Relaxed structures: MgZn6Se5Te2

In MgZn6Se5Te2, one Zn atom in 18 (site 2 of 6) was replaced by Fe, Sb or Au. All runs used one cell of 42 atoms, in which the atoms and the lattice relaxed.

Fe substituting for Zn (site 2 of 6) in MgZn6Se5Te2 (R3m), 1 in 18, spin-polarized, relaxed in r2SCAN:
42
Lattice="0.0076 -7.1268 0.0045 -6.1757 -3.5568 -0.0045 2.0352 -1.175 -23.741" pbc="T T T"
Zn -2.07 -8.302 -23.42
Zn -4.135 -4.738 -23.423
Zn -0.013 -4.739 -23.419
Se -2.071 -8.301 -20.97
Se -4.135 -4.737 -20.974
Se -0.014 -4.739 -20.97
Zn -4.131 -7.112 -20.209
Zn -0.011 -7.116 -20.207
Zn -2.075 -3.55 -20.212
Se -4.131 -7.111 -17.757
Se -0.012 -7.116 -17.754
Se -2.075 -3.55 -17.758
Zn -4.128 -9.488 -16.993
Zn -2.071 -5.926 -16.993
Zn -0.016 -2.365 -16.993
Se -4.128 -9.488 -14.54
Se -2.071 -5.926 -14.54
Se -0.017 -2.364 -14.54
Zn -2.07 -8.301 -13.775
Zn -4.132 -4.738 -13.78
Zn -0.011 -4.74 -13.775
Se -2.072 -8.301 -11.321
Se -4.135 -4.738 -11.327
Se -0.013 -4.738 -11.322
Zn -0.01 -7.112 -10.554
Zn -2.078 -3.553 -10.559
Zn -4.129 -7.113 -10.55
Te -4.151 -7.1 -7.906
Te -0.02 -7.14 -7.92
Te -2.058 -3.531 -7.924
Zn -4.129 -9.493 -6.924
Zn -2.068 -5.922 -6.924
Fe -0.017 -2.364 -6.841
Te -4.106 -9.502 -4.299
Te -2.048 -5.938 -4.299
Te 0.016 -2.383 -4.238
Mg -2.059 -8.308 -3.036
Mg 0.011 -4.777 -3.024
Mg -4.089 -4.739 -3.029
Se -2.047 -8.315 -0.461
Se 0.011 -4.758 -0.453
Se -4.105 -4.748 -0.457

Fe substituting for Zn (site 2 of 6) in MgZn6Se5Te2 (R3m), 1 in 18, spin-polarized, relaxed in PBEsol:
42
Lattice="0.0002 -7.0667 0 -6.12 -3.5332 0 2.0403 -1.178 -23.653" pbc="T T T"
Zn -2.04 -8.245 -23.323
Zn -4.08 -4.711 -23.323
Zn 0 -4.711 -23.323
Se -2.039 -8.245 -20.887
Se -4.08 -4.71 -20.887
Se -0.001 -4.711 -20.887
Zn -4.08 -7.067 -20.126
Zn 0 -7.067 -20.125
Zn -2.04 -3.533 -20.125
Se -4.08 -7.066 -17.685
Se 0 -7.066 -17.684
Se -2.04 -3.533 -17.684
Zn -4.08 -9.422 -16.924
Zn -2.04 -5.889 -16.924
Zn 0 -2.355 -16.924
Se -4.08 -9.422 -14.48
Se -2.04 -5.889 -14.48
Se 0 -2.355 -14.48
Zn -2.04 -8.244 -13.722
Zn -4.08 -4.711 -13.722
Zn 0 -4.711 -13.722
Se -2.037 -8.246 -11.275
Se -4.082 -4.712 -11.275
Se 0 -4.708 -11.275
Zn -4.074 -7.07 -10.517
Zn 0 -7.06 -10.517
Zn -2.046 -3.537 -10.517
Te 0.001 -7.114 -7.886
Te -4.12 -7.043 -7.886
Te -1.999 -3.51 -7.886
Zn -4.079 -9.423 -6.882
Zn -2.039 -5.889 -6.882
Fe 0.001 -2.356 -6.901
Te 0.001 -2.356 -4.365
Te -4.079 -9.423 -4.285
Te -2.039 -5.889 -4.285
Mg -2.019 -8.256 -3.013
Mg -4.099 -4.723 -3.013
Mg 0.001 -4.689 -3.013
Se -2.039 -8.245 -0.448
Se -4.082 -4.712 -0.448
Se 0 -4.709 -0.448

Fe substituting for Zn (site 2 of 6) in MgZn6Se5Te2 (R3m), 1 in 18, spin-polarized, relaxed in HSE06:
42
Lattice="0.0177 -7.1625 0.0112 -6.2118 -3.5659 -0.0112 2.0118 -1.1615 -23.8618" pbc="T T T"
Zn -2.093 -8.328 -23.553
Zn -4.181 -4.744 -23.562
Zn -0.029 -4.746 -23.551
Se -2.099 -8.325 -21.087
Se -4.182 -4.74 -21.097
Se -0.033 -4.746 -21.086
Zn -4.173 -7.127 -20.322
Zn -0.027 -7.136 -20.315
Zn -2.11 -3.551 -20.326
Se -4.177 -7.125 -17.855
Se -2.112 -3.549 -17.858
Se -0.03 -7.135 -17.846
Zn -4.169 -9.514 -17.083
Zn -2.104 -5.937 -17.083
Zn -0.041 -2.361 -17.083
Se -4.172 -9.514 -14.615
Se -2.105 -5.935 -14.615
Se -0.045 -2.358 -14.615
Zn -4.182 -4.742 -13.853
Zn -2.103 -8.322 -13.84
Zn -0.032 -4.746 -13.842
Se -2.109 -8.319 -11.371
Se -4.187 -4.741 -11.384
Se -0.034 -4.742 -11.373
Zn -4.179 -7.123 -10.585
Zn -0.03 -7.131 -10.608
Zn -2.116 -3.55 -10.619
Te -0.055 -7.141 -7.962
Te -2.12 -3.524 -7.973
Te -4.187 -7.119 -7.92
Zn -4.178 -9.523 -6.946
Zn -2.101 -5.925 -6.946
Fe -0.057 -2.351 -6.859
Te -4.11 -9.555 -4.306
Te -2.039 -5.968 -4.306
Te 0.044 -2.409 -4.213
Mg -2.049 -8.354 -3.063
Mg -4.087 -4.762 -3.043
Mg 0.033 -4.819 -3.032
Se -2.035 -8.361 -0.479
Se -4.111 -4.773 -0.47
Se 0.032 -4.792 -0.459

Sb substituting for Zn (site 2 of 6) in MgZn6Se5Te2 (R3m), 1 in 18, spin-polarized, relaxed in r2SCAN:
42
Lattice="-0.009 -7.1064 0.0637 -6.1498 -3.561 -0.0637 1.6707 -0.9646 -24.1151" pbc="T T T"
Zn -4.31 -4.65 -23.779
Zn -2.281 -8.165 -23.724
Zn -0.19 -4.605 -23.715
Se -2.314 -8.146 -21.272
Se -4.348 -4.618 -21.33
Se -0.237 -4.587 -21.266
Zn -2.311 -3.407 -20.556
Zn -4.362 -6.963 -20.515
Zn -0.267 -6.957 -20.493
Se -4.405 -6.939 -18.067
Se -2.351 -3.387 -18.099
Se -0.304 -6.933 -18.035
Zn -4.416 -9.306 -17.296
Zn -2.36 -5.746 -17.296
Zn -0.325 -2.183 -17.3
Se -4.452 -9.29 -14.841
Se -2.392 -5.723 -14.841
Se -0.373 -2.155 -14.846
Zn -4.467 -4.557 -14.134
Zn -0.349 -4.515 -14.07
Zn -2.443 -8.072 -14.019
Se -4.522 -4.537 -11.683
Se -2.492 -8.043 -11.551
Se -0.393 -4.478 -11.619
Zn -2.497 -3.342 -10.911
Zn -4.555 -6.852 -10.783
Zn -0.416 -6.828 -10.847
Te -0.283 -6.995 -8.253
Te -2.286 -3.374 -8.317
Te -4.446 -6.915 -7.96
Zn -4.386 -9.421 -7.207
Zn -2.246 -5.714 -7.207
Sb -0.312 -2.19 -6.237
Te -3.867 -9.629 -4.515
Te -1.806 -6.06 -4.515
Te -5.859 -6.099 -3.477
Mg -5.93 -8.724 -2.994
Mg -2.043 -8.303 -2.969
Mg -3.622 -4.726 -2.994
Se -5.974 -8.463 -0.41
Se -3.869 -4.818 -0.41
Se -1.91 -1.268 -0.434

Sb substituting for Zn (site 2 of 6) in MgZn6Se5Te2 (R3m), 1 in 18, spin-polarized, relaxed in PBEsol:
42
Lattice="0.0013 -7.0549 0.0063 -6.1104 -3.5263 -0.0063 2.0003 -1.1549 -24.0667" pbc="T T T"
Zn -2.092 -8.198 -23.66
Zn -4.105 -4.714 -23.666
Zn -0.005 -4.67 -23.66
Se -2.079 -8.205 -21.221
Se -4.104 -4.701 -21.227
Se -0.016 -4.677 -21.221
Zn -0.03 -7.037 -20.472
Zn -2.067 -3.509 -20.478
Zn -4.103 -7.036 -20.437
Se -4.101 -7.038 -17.998
Se -0.027 -7.038 -18.021
Se -2.065 -3.511 -18.027
Zn -4.101 -9.395 -17.258
Zn -2.06 -5.859 -17.258
Zn -0.034 -2.332 -17.26
Se -4.101 -9.392 -14.805
Se -2.062 -5.861 -14.805
Se -0.032 -2.333 -14.807
Zn -4.103 -4.688 -14.059
Zn -0.026 -4.684 -14.053
Zn -2.067 -8.212 -14.049
Se -2.072 -8.209 -11.588
Se -4.106 -4.684 -11.6
Se -0.031 -4.684 -11.594
Zn -4.114 -7.031 -10.85
Zn -2.069 -3.508 -10.853
Zn -0.031 -7.037 -10.847
Te -0.016 -7.101 -8.193
Te -4.119 -7.028 -8.177
Te -2.005 -3.489 -8.199
Zn -4.09 -9.413 -7.188
Zn -2.038 -5.859 -7.188
Sb 0.012 -2.358 -6.308
Te -4.065 -9.41 -4.54
Te -2.029 -5.883 -4.54
Te 0.013 -2.359 -3.347
Mg -2.282 -8.088 -2.958
Mg 0.006 -5.007 -2.951
Mg -3.808 -4.555 -2.957
Se -2.081 -8.204 -0.379
Se 0.007 -4.767 -0.374
Se -4.015 -4.676 -0.38

Sb substituting for Zn (site 2 of 6) in MgZn6Se5Te2 (R3m), 1 in 18, spin-polarized, relaxed in HSE06:
42
Lattice="-0.0096 -7.1412 0.0679 -6.1796 -3.579 -0.0679 1.6556 -0.9559 -24.2143" pbc="T T T"
Zn -4.342 -4.663 -23.903
Zn -2.301 -8.2 -23.846
Zn -0.205 -4.623 -23.835
Se -2.338 -8.179 -21.376
Se -4.383 -4.632 -21.437
Se -0.253 -4.603 -21.369
Zn -2.337 -3.415 -20.652
Zn -4.398 -6.99 -20.616
Zn -0.283 -6.983 -20.584
Se -4.443 -6.964 -18.151
Se -2.378 -3.395 -18.179
Se -0.322 -6.958 -18.111
Zn -4.455 -9.341 -17.366
Zn -2.39 -5.765 -17.366
Zn -0.343 -2.184 -17.37
Se -4.494 -9.324 -14.897
Se -2.425 -5.739 -14.897
Se -0.394 -2.155 -14.902
Zn -4.51 -4.568 -14.18
Zn -2.476 -8.099 -14.063
Zn -0.372 -4.525 -14.112
Se -4.566 -4.547 -11.717
Se -2.528 -8.069 -11.582
Se -0.418 -4.487 -11.649
Zn -0.442 -6.848 -10.862
Zn -2.533 -3.345 -10.93
Zn -4.602 -6.872 -10.813
Te -0.312 -7.021 -8.266
Te -2.318 -3.372 -8.334
Te -4.506 -6.928 -7.96
Zn -4.433 -9.455 -7.222
Zn -2.281 -5.727 -7.222
Sb -0.347 -2.182 -6.254
Te -3.87 -9.684 -4.516
Te -1.801 -6.1 -4.516
Te -5.866 -6.142 -3.536
Mg -5.943 -8.765 -3.023
Mg -2.022 -8.361 -2.993
Mg -3.633 -4.764 -3.023
Se -1.903 -1.284 -0.462
Se -5.991 -8.508 -0.437
Se -3.88 -4.851 -0.437

Au substituting for Zn (site 2 of 6) in MgZn6Se5Te2 (R3m), 1 in 18, spin-polarized, relaxed in r2SCAN:
42
Lattice="0.0001 -7.1192 0 -6.1655 -3.5596 0 2.0553 -1.1866 -23.8672" pbc="T T T"
Zn -2.059 -8.303 -23.524
Zn -4.11 -4.751 -23.524
Zn 0.004 -4.744 -23.524
Se -2.058 -8.304 -21.074
Se -4.11 -4.75 -21.074
Se 0.003 -4.744 -21.074
Zn -4.11 -7.119 -20.304
Zn 0 -7.119 -20.312
Zn -2.055 -3.56 -20.312
Se -4.11 -7.12 -17.852
Se 0 -7.119 -17.858
Se -2.056 -3.56 -17.858
Zn -4.11 -9.493 -17.088
Zn -2.054 -5.932 -17.088
Zn -0.001 -2.373 -17.092
Se -4.11 -9.493 -14.634
Se -2.055 -5.933 -14.634
Se 0 -2.373 -14.64
Zn -2.053 -8.307 -13.87
Zn -4.112 -4.748 -13.87
Zn 0 -4.744 -13.87
Se -2.049 -8.309 -11.416
Se -4.117 -4.75 -11.416
Se 0 -4.738 -11.416
Zn -4.102 -7.124 -10.641
Zn 0 -7.11 -10.641
Zn -2.063 -3.564 -10.641
Te -4.099 -7.125 -8
Te 0 -7.107 -8
Te -2.066 -3.566 -8
Zn -4.11 -9.492 -6.962
Zn -2.055 -5.933 -6.962
Au 0 -2.373 -6.76
Te -4.11 -9.492 -4.349
Te -2.055 -5.933 -4.349
Te 0 -2.373 -4.113
Mg -2.107 -8.276 -3.016
Mg 0 -4.806 -3.015
Mg -4.058 -4.716 -3.015
Se -2.067 -8.299 -0.441
Se 0 -4.759 -0.44
Se -4.099 -4.739 -0.44

Au substituting for Zn (site 2 of 6) in MgZn6Se5Te2 (R3m), 1 in 18, spin-polarized, relaxed in PBEsol:
42
Lattice="0.0002 -7.0695 0 -6.1225 -3.5346 0 2.0412 -1.1785 -23.7586" pbc="T T T"
Zn -2.045 -8.245 -23.406
Zn -4.082 -4.717 -23.406
Zn 0.004 -4.71 -23.406
Se -2.044 -8.246 -20.969
Se -4.082 -4.716 -20.969
Se 0.003 -4.711 -20.969
Zn -4.081 -7.069 -20.203
Zn 0 -7.069 -20.212
Zn -2.042 -3.535 -20.212
Se -4.081 -7.069 -17.765
Se 0 -7.068 -17.771
Se -2.042 -3.535 -17.771
Zn -4.082 -9.427 -17.006
Zn -2.04 -5.89 -17.006
Zn -0.001 -2.356 -17.011
Se -4.082 -9.426 -14.565
Se -2.04 -5.891 -14.565
Se 0 -2.356 -14.572
Zn -2.039 -8.249 -13.806
Zn -4.084 -4.714 -13.806
Zn 0 -4.71 -13.806
Se -2.033 -8.252 -11.364
Se -4.089 -4.717 -11.364
Se 0 -4.704 -11.364
Zn -4.072 -7.075 -10.596
Zn 0.001 -7.059 -10.596
Zn -2.05 -3.54 -10.596
Te -4.07 -7.076 -7.974
Te 0.001 -7.057 -7.974
Te -2.051 -3.541 -7.974
Zn -4.081 -9.427 -6.946
Zn -2.04 -5.892 -6.946
Au 0.001 -2.357 -6.76
Te -4.08 -9.427 -4.354
Te -2.039 -5.892 -4.354
Te 0.001 -2.357 -4.133
Mg -2.091 -8.219 -2.995
Mg 0.001 -4.773 -2.995
Mg -4.029 -4.684 -2.995
Se -2.051 -8.241 -0.423
Se -4.072 -4.707 -0.422
Se 0 -4.724 -0.422
